Relaxed structures: TiSiC2

In TiSiC2, every Ti atom was replaced by Zr or Ta. Each began in the structure of TiSiC2, and the atoms and the lattice relaxed within its symmetry.

ZrSiC2 (P63mc), held on the lattice of TiSiC2, relaxed in PBEsol (VASP):
{"group": "P6_3mc", "cell": {"a": 3.221, "c": 10.289}, "sites": [["C", "2a", 0, 0, 0.48], ["C", "2b", "1/3", "2/3", 0.2656], ["Si", "2b", "1/3", "2/3", 0.4395], ["Zr", "2a", 0, 0, 0.1909]]}
